Relaxed structures: Ir3Co5

In Ir3Co5, one Co atom in 20 (next to 8 Co and 4 Ir) was replaced by Al, Fe or Cu. All runs used one cell of 32 atoms, in which the atoms and the lattice relaxed.

Al substituting for Co (next to 8 Co and 4 Ir) in Ir3Co5 (I4/mmm), 1 in 20, spin-polarized, relaxed in r2SCAN:
{"group": "I4/mmm", "cell": {"a": 7.461, "c": 14.445}, "sites": [["Al", "2a", 0, 0, 0], ["Co", "2b", 0, 0, 0.5], ["Co", "4d", 0, 0.5, 0.25], ["Co", "16n", 0, 0.2492, 0.3749], ["Co", "16n", 0, 0.2583, 0.1276], ["Ir", "4c", 0, 0.5, 0], ["Ir", "4e", 0, 0, 0.2474], ["Ir", "8f", 0.25, 0.25, 0.25], ["Ir", "8h", 0.2498, 0.2498, 0]]}

Al substituting for Co (next to 8 Co and 4 Ir) in Ir3Co5 (I4/mmm), 1 in 20, spin-polarized, relaxed in PBEsol:
{"group": "I4/mmm", "cell": {"a": 7.318, "c": 14.197}, "sites": [["Al", "2a", 0, 0, 0], ["Co", "2b", 0, 0, 0.5], ["Co", "4d", 0, 0.5, 0.25], ["Co", "16n", 0, 0.2504, 0.3744], ["Co", "16n", 0, 0.2548, 0.1266], ["Ir", "4c", 0, 0.5, 0], ["Ir", "4e", 0, 0, 0.2488], ["Ir", "8f", 0.25, 0.25, 0.25], ["Ir", "8h", 0.2477, 0.2477, 0.5]]}

Fe substituting for Co (next to 8 Co and 4 Ir) in Ir3Co5 (I4/mmm), 1 in 20, spin-polarized, relaxed in r2SCAN:
{"group": "I4/mmm", "cell": {"a": 7.463, "c": 14.397}, "sites": [["Co", "2b", 0, 0, 0.5], ["Co", "4d", 0, 0.5, 0.25], ["Co", "16n", 0, 0.2501, 0.3746], ["Co", "16n", 0, 0.2541, 0.1258], ["Fe", "2a", 0, 0, 0], ["Ir", "4c", 0, 0.5, 0], ["Ir", "4e", 0, 0, 0.2478], ["Ir", "8f", 0.25, 0.25, 0.25], ["Ir", "8h", 0.2485, 0.2485, 0.5]]}

Fe substituting for Co (next to 8 Co and 4 Ir) in Ir3Co5 (I4/mmm), 1 in 20, spin-polarized, relaxed in PBEsol:
{"group": "I4/mmm", "cell": {"a": 7.307, "c": 14.189}, "sites": [["Co", "2b", 0, 0, 0.5], ["Co", "4d", 0, 0.5, 0.25], ["Co", "16n", 0, 0.2501, 0.3748], ["Co", "16n", 0, 0.2514, 0.1253], ["Fe", "2a", 0, 0, 0], ["Ir", "4c", 0, 0.5, 0], ["Ir", "4e", 0, 0, 0.2496], ["Ir", "8f", 0.25, 0.25, 0.25], ["Ir", "8h", 0.2495, 0.2495, 0.5]]}

Cu substituting for Co (next to 8 Co and 4 Ir) in Ir3Co5 (I4/mmm), 1 in 20, spin-polarized, relaxed in r2SCAN:
{"group": "I4/mmm", "cell": {"a": 7.451, "c": 14.448}, "sites": [["Co", "2b", 0, 0, 0.5], ["Co", "4d", 0, 0.5, 0.25], ["Co", "16n", 0, 0.2491, 0.3746], ["Co", "16n", 0, 0.2545, 0.1259], ["Cu", "2a", 0, 0, 0], ["Ir", "4c", 0, 0.5, 0], ["Ir", "4e", 0, 0, 0.248], ["Ir", "8f", 0.25, 0.25, 0.25], ["Ir", "8h", 0.2483, 0.2483, 0.5]]}

Cu substituting for Co (next to 8 Co and 4 Ir) in Ir3Co5 (I4/mmm), 1 in 20, spin-polarized, relaxed in PBEsol:
{"group": "I4/mmm", "cell": {"a": 7.311, "c": 14.195}, "sites": [["Co", "2b", 0, 0, 0.5], ["Co", "4d", 0, 0.5, 0.25], ["Co", "16n", 0, 0.2499, 0.3748], ["Co", "16n", 0, 0.2532, 0.1258], ["Cu", "2a", 0, 0, 0], ["Ir", "4c", 0, 0.5, 0], ["Ir", "4e", 0, 0, 0.2488], ["Ir", "8f", 0.25, 0.25, 0.25], ["Ir", "8h", 0.2481, 0.2481, 0.5]]}
